Relaxed structures: Sr2CuO2Cl2

One point defect at a time was put into Sr2CuO2Cl2: O vacancy; Cl vacancy; Sr vacancy. The perfect cell has 35 atoms. Its lattice was held, and the atoms relaxed.

Sr2CuO2Cl2 (I4/mmm), relaxed in r2SCAN+D3(BJ):
{"group": "I4/mmm", "cell": {"a": 3.942, "c": 15.6}, "sites": [["Cl", "4e", 0, 0, 0.1837], ["Cu", "2a", 0, 0, 0], ["O", "4c", 0, 0.5, 0], ["Sr", "4e", 0, 0, 0.3921]]}

A neutral O vacancy in Sr2CuO2Cl2 (I4/mmm), 35-atom cell, relaxed in r2SCAN:
{"group": "C2/m", "cell": {"a": 12.502, "b": 15.829, "c": 8.841, "beta": 135.0}, "sites": [["Cl", "4h", 0, 0.1841, 0.5], ["Cl", "8j", 0.0996, 0.3164, 0.9012], ["Cl", "8j", 0.1972, 0.182, 0.2946], ["Cu", "2c", 0, 0, 0.5], ["Cu", "4i", 0.1062, 0.5, 0.9093], ["Cu", "4i", 0.1945, 0, 0.2897], ["O", "2b", 0, 0.5, 0], ["O", "4i", 0.0865, 0.5, 0.3874], ["O", "4i", 0.0908, 0, 0.3745], ["O", "4i", 0.2021, 0, 0.7919], ["O", "4i", 0.2208, 0.5, 0.8225], ["Sr", "4h", 0, 0.395, 0.5], ["Sr", "8j", 0.104, 0.1107, 0.8935], ["Sr", "8j", 0.198, 0.3948, 0.3046]]}

A neutral O vacancy in Sr2CuO2Cl2 (I4/mmm), 35-atom cell, relaxed in PBEsol:
{"group": "C2/m", "cell": {"a": 12.41, "b": 15.588, "c": 8.775, "beta": 135.0}, "sites": [["Cl", "4g", 0, 0.3148, 0], ["Cl", "8j", 0.0995, 0.1844, 0.4011], ["Cl", "8j", 0.1968, 0.3174, 0.7942], ["Cu", "2b", 0, 0.5, 0], ["Cu", "4i", 0.1061, 0, 0.4087], ["Cu", "4i", 0.195, 0.5, 0.7907], ["O", "2c", 0, 0, 0.5], ["O", "4i", 0.0876, 0, 0.8891], ["O", "4i", 0.09, 0.5, 0.8741], ["O", "4i", 0.2022, 0.5, 0.2915], ["O", "4i", 0.2207, 0, 0.3227], ["Sr", "4g", 0, 0.106, 0], ["Sr", "8j", 0.1042, 0.3885, 0.3935], ["Sr", "8j", 0.1981, 0.1061, 0.8044]]}

A neutral O vacancy in Sr2CuO2Cl2 (I4/mmm), 35-atom cell, relaxed in r2SCAN+D3(BJ):
{"group": "C2/m", "cell": {"a": 12.465, "b": 15.6, "c": 8.814, "beta": 135.0}, "sites": [["Cl", "4h", 0, 0.1853, 0.5], ["Cl", "8j", 0.0996, 0.3155, 0.9011], ["Cl", "8j", 0.1971, 0.1833, 0.2946], ["Cu", "2c", 0, 0, 0.5], ["Cu", "4i", 0.1059, 0.5, 0.9089], ["Cu", "4i", 0.194, 0, 0.2891], ["O", "2b", 0, 0.5, 0], ["O", "4i", 0.0873, 0.5, 0.3882], ["O", "4i", 0.0908, 0, 0.375], ["O", "4i", 0.2021, 0, 0.7922], ["O", "4i", 0.2202, 0.5, 0.8218], ["Sr", "4h", 0, 0.3939, 0.5], ["Sr", "8j", 0.1038, 0.1117, 0.8938], ["Sr", "8j", 0.1983, 0.3936, 0.3047]]}

A neutral Cl vacancy in Sr2CuO2Cl2 (I4/mmm), 35-atom cell, relaxed in r2SCAN:
{"group": "I4", "cell": {"a": 8.841, "c": 15.829}, "sites": [["Cl", "2a", 0, 0, 0.0189], ["Cl", "8c", 0.0969, 0.2894, 0.5122], ["Cl", "8c", 0.1021, 0.3007, 0.8837], ["Cu", "2a", 0, 0, 0.2049], ["Cu", "8c", 0.1012, 0.2999, 0.7002], ["O", "4b", 0, 0.5, 0.1973], ["O", "8c", 0.0996, 0.801, 0.2037], ["O", "8c", 0.0997, 0.7992, 0.7007], ["Sr", "2a", 0, 0, 0.6003], ["Sr", "2a", 0, 0, 0.808], ["Sr", "8c", 0.0998, 0.3007, 0.0937], ["Sr", "8c", 0.1028, 0.3074, 0.3033]]}

A neutral Cl vacancy in Sr2CuO2Cl2 (I4/mmm), 35-atom cell, relaxed in PBEsol:
{"group": "I4", "cell": {"a": 8.775, "c": 15.588}, "sites": [["Cl", "2a", 0, 0, 0.6178], ["Cl", "8c", 0.0969, 0.2892, 0.1113], ["Cl", "8c", 0.1019, 0.3008, 0.4847], ["Cu", "2a", 0, 0, 0.8042], ["Cu", "8c", 0.1012, 0.2999, 0.3003], ["O", "4b", 0, 0.5, 0.2973], ["O", "8c", 0.0996, 0.801, 0.8038], ["O", "8c", 0.0997, 0.7992, 0.3008], ["Sr", "2a", 0, 0, 0.1995], ["Sr", "2a", 0, 0, 0.409], ["Sr", "8c", 0.0999, 0.3007, 0.6928], ["Sr", "8c", 0.1028, 0.3072, 0.9042]]}

A neutral Cl vacancy in Sr2CuO2Cl2 (I4/mmm), 35-atom cell, relaxed in r2SCAN+D3(BJ):
{"group": "I4", "cell": {"a": 8.814, "c": 15.6}, "sites": [["Cl", "2a", 0, 0, 0.0179], ["Cl", "8c", 0.0966, 0.2883, 0.5107], ["Cl", "8c", 0.1012, 0.3005, 0.885], ["Cu", "2a", 0, 0, 0.2052], ["Cu", "8c", 0.1011, 0.2999, 0.7002], ["O", "4b", 0, 0.5, 0.1972], ["O", "8c", 0.0997, 0.8009, 0.2038], ["O", "8c", 0.0997, 0.7992, 0.7007], ["Sr", "2a", 0, 0, 0.5992], ["Sr", "2a", 0, 0, 0.8092], ["Sr", "8c", 0.0997, 0.3007, 0.0926], ["Sr", "8c", 0.1026, 0.3069, 0.3046]]}

A neutral Sr vacancy in Sr2CuO2Cl2 (I4/mmm), 35-atom cell, relaxed in r2SCAN:
{"group": "I4", "cell": {"a": 8.841, "c": 15.829}, "sites": [["Cl", "2a", 0, 0, 0.0234], ["Cl", "2a", 0, 0, 0.3743], ["Cl", "8c", 0.101, 0.2978, 0.8802], ["Cl", "8c", 0.1023, 0.3075, 0.5207], ["Cu", "2a", 0, 0, 0.1981], ["Cu", "8c", 0.0987, 0.2953, 0.6965], ["O", "4b", 0, 0.5, 0.1995], ["O", "8c", 0.0993, 0.7975, 0.1992], ["O", "8c", 0.1055, 0.7895, 0.7076], ["Sr", "2a", 0, 0, 0.7963], ["Sr", "8c", 0.0971, 0.3004, 0.3105], ["Sr", "8c", 0.1078, 0.3037, 0.0894]]}

A neutral Sr vacancy in Sr2CuO2Cl2 (I4/mmm), 35-atom cell, relaxed in PBEsol:
{"group": "I4", "cell": {"a": 8.775, "c": 15.588}, "sites": [["Cl", "2a", 0, 0, 0.6226], ["Cl", "2a", 0, 0, 0.9748], ["Cl", "8c", 0.1009, 0.2975, 0.481], ["Cl", "8c", 0.1023, 0.3074, 0.1203], ["Cu", "2a", 0, 0, 0.7981], ["Cu", "8c", 0.0983, 0.2947, 0.2954], ["O", "4b", 0, 0.5, 0.2995], ["O", "8c", 0.0989, 0.7973, 0.7992], ["O", "8c", 0.1059, 0.7886, 0.3079], ["Sr", "2a", 0, 0, 0.3972], ["Sr", "8c", 0.0967, 0.3002, 0.9113], ["Sr", "8c", 0.1069, 0.3032, 0.689]]}

A neutral Sr vacancy in Sr2CuO2Cl2 (I4/mmm), 35-atom cell, relaxed in r2SCAN+D3(BJ):
{"group": "I4", "cell": {"a": 8.814, "c": 15.6}, "sites": [["Cl", "2a", 0, 0, 0.021], ["Cl", "2a", 0, 0, 0.3764], ["Cl", "8c", 0.1007, 0.2979, 0.8813], ["Cl", "8c", 0.1017, 0.3057, 0.5196], ["Cu", "2a", 0, 0, 0.1982], ["Cu", "8c", 0.0985, 0.2952, 0.6963], ["O", "4b", 0, 0.5, 0.1994], ["O", "8c", 0.0992, 0.7979, 0.1991], ["O", "8c", 0.1054, 0.7897, 0.7075], ["Sr", "2a", 0, 0, 0.7978], ["Sr", "8c", 0.0971, 0.2999, 0.3117], ["Sr", "8c", 0.1072, 0.3035, 0.0884]]}
